Relaxed structures: CoPdSi

In CoPdSi, the spins of the Co atoms were started parallel, alternating in sign from one plane of Co to the next, or absent. Indices refer to the conventional cell of the ordered crystal (P-62m). The atoms, the lattice and the sizes of the moments relaxed in each state.

CoPdSi (P-62m), spins alternating (0001) planes, relaxed in PBEsol (VASP):
{"group": "P-62m", "cell": {"a": 5.933, "c": 3.605}, "sites": [["Co", "3f", 0, 0.2501, 0], ["Pd", "3g", 0, 0.5925, 0.5], ["Si", "1b", 0, 0, 0.5], ["Si", "2c", "1/3", "2/3", 0]]}

CoPdSi (P-62m), no spin, relaxed in PBEsol (VASP):
{"group": "P-62m", "cell": {"a": 5.933, "c": 3.605}, "sites": [["Co", "3f", 0, 0.7498, 0], ["Pd", "3g", 0, 0.4075, 0.5], ["Si", "1b", 0, 0, 0.5], ["Si", "2c", "1/3", "2/3", 0]]}
